AuCuClBr (P3m1)

The starting structure is that of CuCl (P6_3mc), with 1/2 of the Cu replaced by Au and 1/2 of the Cl replaced by Br in one ordered arrangement.

Structure relaxed by PBE in the program VASP. Also run on that structure: the hybrid HSE06 (PySCF). Relaxed separately: the machine-learned potential PET-OMat-S.

Computing times, on virtual CPUs of a shared server
Method | k-points | One run
PBE (VASP) | 9×9×4 | not given
r2SCAN+D3(BJ) (GPAW) | 9×9×4 | 2.2 min on 2 CPUs
HSE06 (PySCF) | 5×5×3 | not given
PET-OMat-S | n/a | under 1 s on 1 CPU
One run is the wall time to compute the 4-atom cell from scratch, at fixed geometry with those k-points, plus any analysis of its bands, orbitals and charges, which differs between methods.

A machine-learned potential finds that this structure, once disturbed, distorts and gains at least 136 meV per atom. The formation energy's elemental references include the Br2 molecule.

data_AuCuClBr
_symmetry_space_group_name_H-M 'P3m1'
_symmetry_Int_Tables_number 156
_cell_length_a 3.924
_cell_length_b 3.924
_cell_length_c 7.281
_cell_angle_alpha 90
_cell_angle_beta 90
_cell_angle_gamma 120
loop_
_atom_site_label
_atom_site_fract_x
_atom_site_fract_y
_atom_site_fract_z
Cl1 0.3333 0.6667 0.4935
Cu1 0 0 0.3781
Br1 0 0 0.0506
Au1 0.3333 0.6667 0.8277

Property | Method and value
Band gap (eV) | PBE gives 0.04, HSE06 gives 0.79
Formation energy (eV/atom) | PBE gives −0.125, PET-OMat-S gives −0.203
Volume per atom (Å³) | PBE gives 24.27, PET-OMat-S gives 24.00
Highest TO phonon at Γ (cm⁻¹) | PBE gives 221, PET-OMat-S gives 227

The PBE gap is so narrow that the bands may be crossed or inverted. PBEsol in the program Quantum ESPRESSO disagrees on the volume per atom, giving 22.17 Å³. G0W0@PBE in the program VASP has no result, as it needs a gap in the underlying bands, and they have none. G0W0@LDA in the program ABINIT has no result, as it failed a test of convergence.

At 0 K, PBE finds it unstable, with imaginary vibration at the zone centre (down to 45i cm⁻¹).